Relaxed structures: NbPd14Au

One point defect at a time was put into NbPd14Au: Nb-on-Pd antisite (site 2 of 5); Au-on-Pd antisite (site 2 of 5). The perfect cell has 32 atoms. Its lattice was held, and the atoms relaxed.

A neutral Nb-on-Pd antisite (site 2 of 5) in NbPd14Au (P4/mmm), 32-atom cell, relaxed in r2SCAN:
{"group": "I4/mmm", "cell": {"a": 7.927, "c": 15.464}, "sites": [["Au", "4e", 0, 0, 0.2478], ["Nb", "2b", 0, 0, 0.5], ["Nb", "4d", 0, 0.5, 0.25], ["Pd", "2a", 0, 0, 0], ["Pd", "4c", 0, 0.5, 0], ["Pd", "8f", 0.25, 0.25, 0.25], ["Pd", "8h", 0.2468, 0.2468, 0.5], ["Pd", "16n", 0, 0.2484, 0.3756], ["Pd", "16n", 0, 0.2586, 0.1268]]}

A neutral Nb-on-Pd antisite (site 2 of 5) in NbPd14Au (P4/mmm), 32-atom cell, relaxed in PBEsol:
{"group": "I4/mmm", "cell": {"a": 7.839, "c": 15.425}, "sites": [["Au", "4e", 0, 0, 0.2484], ["Nb", "2b", 0, 0, 0.5], ["Nb", "4d", 0, 0.5, 0.25], ["Pd", "2a", 0, 0, 0], ["Pd", "4c", 0, 0.5, 0], ["Pd", "8f", 0.25, 0.25, 0.25], ["Pd", "8h", 0.2474, 0.2474, 0.5], ["Pd", "16n", 0, 0.2491, 0.3757], ["Pd", "16n", 0, 0.2567, 0.1262]]}

A neutral Nb-on-Pd antisite (site 2 of 5) in NbPd14Au (P4/mmm), 32-atom cell, relaxed in r2SCAN+SOC:
{"group": "I4/mmm", "cell": {"a": 7.924, "c": 15.466}, "sites": [["Au", "4e", 0, 0, 0.2479], ["Nb", "2b", 0, 0, 0.5], ["Nb", "4d", 0, 0.5, 0.25], ["Pd", "2a", 0, 0, 0], ["Pd", "4c", 0, 0.5, 0], ["Pd", "8f", 0.25, 0.25, 0.25], ["Pd", "8h", 0.2468, 0.2468, 0.5], ["Pd", "16n", 0, 0.2483, 0.3756], ["Pd", "16n", 0, 0.2583, 0.1268]]}

A neutral Au-on-Pd antisite (site 2 of 5) in NbPd14Au (P4/mmm), 32-atom cell, relaxed in r2SCAN:
{"group": "I4/mmm", "cell": {"a": 7.927, "c": 15.464}, "sites": [["Au", "2b", 0, 0, 0.5], ["Au", "4e", 0, 0, 0.2504], ["Nb", "4d", 0, 0.5, 0.25], ["Pd", "2a", 0, 0, 0], ["Pd", "4c", 0, 0.5, 0], ["Pd", "8f", 0.25, 0.25, 0.25], ["Pd", "8h", 0.2481, 0.2481, 0], ["Pd", "16n", 0, 0.2536, 0.1269], ["Pd", "16n", 0, 0.2565, 0.3729]]}

A neutral Au-on-Pd antisite (site 2 of 5) in NbPd14Au (P4/mmm), 32-atom cell, relaxed in PBEsol:
{"group": "I4/mmm", "cell": {"a": 7.839, "c": 15.425}, "sites": [["Au", "2b", 0, 0, 0.5], ["Au", "4e", 0, 0, 0.2504], ["Nb", "4d", 0, 0.5, 0.25], ["Pd", "2a", 0, 0, 0], ["Pd", "4c", 0, 0.5, 0], ["Pd", "8f", 0.25, 0.25, 0.25], ["Pd", "8h", 0.2481, 0.2481, 0], ["Pd", "16n", 0, 0.2528, 0.1264], ["Pd", "16n", 0, 0.2556, 0.3734]]}

A neutral Au-on-Pd antisite (site 2 of 5) in NbPd14Au (P4/mmm), 32-atom cell, relaxed in r2SCAN+SOC:
{"group": "I4/mmm", "cell": {"a": 7.924, "c": 15.466}, "sites": [["Au", "2b", 0, 0, 0.5], ["Au", "4e", 0, 0, 0.2502], ["Nb", "4d", 0, 0.5, 0.25], ["Pd", "2a", 0, 0, 0], ["Pd", "4c", 0, 0.5, 0], ["Pd", "8f", 0.25, 0.25, 0.25], ["Pd", "8h", 0.2484, 0.2484, 0], ["Pd", "16n", 0, 0.2535, 0.1269], ["Pd", "16n", 0, 0.256, 0.3729]]}
